Relaxed structures: Ba4C2N4Br2ICl

In Ba4C2N4Br2ICl, every C atom was replaced by Si or Ge. Each began in the structure of Ba4C2N4Br2ICl, and the atoms and the lattice relaxed within its symmetry.

Ba4C2N4Br2ICl (P1), relaxed in PBEsol (VASP):
14
Lattice="5.1434 2.2806 -0.0197 -5.1931 6.9522 0.035 -0.8074 -4.5984 7.6662" pbc="T T T"
N -0.792 2.335 1.185
N -0.839 6.893 1.187
C -2.034 6.913 1.52
C -1.974 2.344 1.556
N 1.962 -0.013 1.818
N 1.985 4.624 1.9
Ba 1.188 2.282 3.105
Ba -4.04 4.644 3.225
Br -0.861 0.001 4.173
Br -0.958 4.597 4.214
Cl 1.183 -2.342 6.52
I 1.329 2.451 6.499
Ba 4.206 -2.285 7.511
Ba -0.665 -0.036 7.541

Ba4Si2N4Br2ICl (P1), relaxed in PBEsol (VASP):
14
Lattice="5.5834 2.2365 -0.2573 -5.5798 6.6846 0.2096 -1.2296 -4.5026 7.6766" pbc="T T T"
N -0.77 6.62 1.013
N -0.636 2.323 1.172
Si -2.362 6.401 1.241
N 1.785 -0.122 1.774
N 1.96 4.543 1.932
Si -2.028 2.513 1.983
Ba 1.324 2.188 3.007
Ba -4.713 4.455 3.391
Br -1.376 4.157 3.944
Br -1.108 0.217 4.189
Cl 0.998 -2.455 6.421
I -4.275 0.206 6.743
Ba 4.156 -2.233 7.301
Ba -0.883 -0.102 7.503

Ba4Si2N4Br2ICl (P1), relaxed in r2SCAN (VASP):
14
Lattice="5.6551 2.2775 -0.2045 -5.6608 6.8362 0.2213 -1.1856 -4.5424 7.7576" pbc="T T T"
N -0.685 2.325 1.141
N -0.739 6.8 1.106
Si -2.29 6.704 1.505
Si -2.166 2.4 1.741
N 1.875 -0.053 1.856
N 1.949 4.602 1.962
Ba 1.198 2.251 3.124
Ba -4.651 4.558 3.48
Br -1.183 0.078 4.192
Br -1.314 4.467 4.167
Cl 1.148 -2.313 6.571
I -4.3 0.158 6.803
Ba -0.933 -0.022 7.576
Ba -1.257 4.598 7.592

Ba4Ge2N4Br2ICl (P1), relaxed in PBEsol (VASP):
14
Lattice="5.6873 2.2682 -0.2432 -5.6752 6.7628 0.2683 -1.2586 -4.497 7.6212" pbc="T T T"
N -0.634 2.286 1.066
N -0.641 6.751 1.073
Ge -2.266 6.683 1.563
Ge -2.211 2.344 1.686
N 1.809 -0.034 1.864
N 1.858 4.557 1.942
Ba 1.141 2.243 3.09
Ba -4.655 4.514 3.494
Br -1.263 0.053 4.064
Br -1.327 4.473 4.082
Cl 1.138 -2.262 6.49
I -4.389 0.09 6.733
Ba -1.032 -0.015 7.408
Ba -1.263 4.556 7.434

Ba4Ge2N4Br2ICl (P1), relaxed in r2SCAN (VASP):
14
Lattice="5.7348 2.2966 -0.2141 -5.7305 6.8671 0.2368 -1.2178 -4.5645 7.8005" pbc="T T T"
N -0.651 2.313 1.098
N -0.652 6.855 1.108
Ge -2.272 6.808 1.604
Ge -2.236 2.355 1.683
N 1.853 -0.028 1.911
N 1.888 4.613 1.981
Ba 1.143 2.273 3.164
Ba -4.675 4.583 3.539
Br -1.245 0.031 4.188
Br -1.312 4.56 4.225
Cl 1.184 -2.285 6.629
I 1.349 2.379 6.61
Ba -0.996 -0.019 7.592
Ba -1.207 4.624 7.612

Ba4Si2N4Br2ICl (P1), held on the lattice of Ba4C2N4Br2ICl, relaxed in HSE06 (VASP):
14
Lattice="5.1541 2.3076 -0.0192 -5.1971 7.0192 0.0257 -0.8073 -4.6536 7.9496" pbc="T T T"
N -0.624 6.913 0.997
N -0.453 2.453 1.236
Si -2.191 6.674 1.181
N 1.622 -0.13 1.925
Si -1.804 2.704 2.054
N 1.784 4.743 2.201
Ba 1.375 2.258 3.19
Ba -4.422 4.675 3.312
Br -1.22 4.243 4.032
Br -0.787 0.227 4.504
Cl 1.18 -2.532 6.608
I -3.647 0.44 6.854
Ba 4.135 -2.244 7.876
Ba -0.355 -0.046 7.865

Ba4Si2N4Br2ICl (P1), held on the lattice of Ba4C2N4Br2ICl, relaxed in PBEsol (VASP):
14
Lattice="5.1433 2.28 -0.0193 -5.1935 6.9515 0.0347 -0.8066 -4.5977 7.6673" pbc="T T T"
N -0.607 6.846 0.959
Si -2.193 6.593 1.133
N -0.45 2.428 1.155
N 1.608 -0.135 1.886
Si -1.805 2.684 2
N 1.754 4.705 2.142
Ba 1.377 2.238 3.073
Ba -4.406 4.639 3.25
Br -1.202 4.224 3.965
Br -0.807 0.274 4.297
Cl 1.183 -2.529 6.418
I -3.649 0.422 6.594
Ba 4.12 -2.232 7.56
Ba -0.374 -0.033 7.552

Ba4Si2N4Br2ICl (P1), held on the lattice of Ba4C2N4Br2ICl, relaxed in r2SCAN (VASP):
14
Lattice="5.1936 2.3127 -0.0112 -5.2452 7.0536 0.027 -0.8016 -4.6645 7.7933" pbc="T T T"
N -0.628 6.95 0.991
N -0.463 2.463 1.178
Si -2.2 6.724 1.2
N 1.639 -0.126 1.915
Si -1.832 2.697 1.978
N 1.792 4.765 2.164
Ba 1.371 2.274 3.142
Ba -4.427 4.691 3.297
Br -1.21 4.292 4.03
Br -0.809 0.213 4.366
Cl 1.209 -2.521 6.519
I -3.675 0.429 6.698
Ba 4.188 -2.262 7.685
Ba -0.377 -0.023 7.676
